Monoclinic Al2B4As3PSb2 from first principles

This crystal was modelled from GaB2P2Sb (P3m1; itself made from BP by substitution) by replacing Ga by Al, then replacing 75% of the P by As in an ordered pattern.

Structure relaxed by HSE06 in our DFT code. Relaxed separately: r2SCAN (our DFT code) and the machine-learned potential PET-OMAD-S.

Computing times, on virtual CPUs of a shared AMD EPYC server
Method | k-points | One run
HSE06 (our DFT code) | 4×4×4 | 2.4 min on 2 CPUs
r2SCAN (our DFT code) | 7×7×7 | 2.6 min on 2 CPUs
revTPSS (VASP) | 7×7×7 | not given
PET-OMAD-S | n/a | under 1 s on 1 CPU
One run is the wall time to compute the 12-atom cell from scratch, at fixed geometry with those k-points, plus any analysis of its bands, orbitals and charges, which differs between methods. Semilocal runs correct the energies, forces and stresses of HSE06 (our DFT code) for a coarse k-mesh, and a single run's time leaves them out.

Spin-orbit coupling is left out of the properties listed below, though the crystal holds Sb. The formation energy's elemental references include orthorhombic P. The HSE06 k-mesh is coarse, which can put its gap about 0.05 eV off.

data_Al2B4As3PSb2
_symmetry_space_group_name_H-M 'Cm'
_symmetry_Int_Tables_number 8
_cell_length_a 19.351
_cell_length_b 3.667
_cell_length_c 6.352
_cell_angle_alpha 90
_cell_angle_beta 109.16
_cell_angle_gamma 90
loop_
_atom_site_label
_atom_site_fract_x
_atom_site_fract_y
_atom_site_fract_z
B1 0.6687 0 0.3361
B2 0.1695 0 0.8352
B3 0.8334 0 0.1669
B4 0.3368 0 0.6699
As1 0.1334 0 0.1321
As2 0.6335 0 0.6348
As3 0.9466 0 0.2792
P1 0.4451 0 0.7793
Al1 0.9977 0 0.9895
Al2 0.4988 0 0.5072
Sb1 0.7933 0 0.4609
Sb2 0.2932 0 0.9589

Band gap (eV): HSE06 gives 1.13, r2SCAN gives 0.74
Formation energy (eV/atom): HSE06 gives −0.011, r2SCAN gives −0.009, PET-OMAD-S gives 0.077
Volume per atom (Å³): HSE06 gives 17.74, r2SCAN gives 17.90, PET-OMAD-S gives 17.69
Bulk modulus (GPa): HSE06 gives 103, r2SCAN gives 100, PET-OMAD-S gives 93

In HSE06 the gap is indirect. PBEsol in our DFT code disagrees on the band gap, giving 0.39 eV.

At 0 K, PBEsol in our DFT code finds no imaginary vibration at the zone centre. Its HSE06 energy of mixing from AlB2P2Sb and AlB2As2Sb in the P3m1 structure is −23 meV/atom.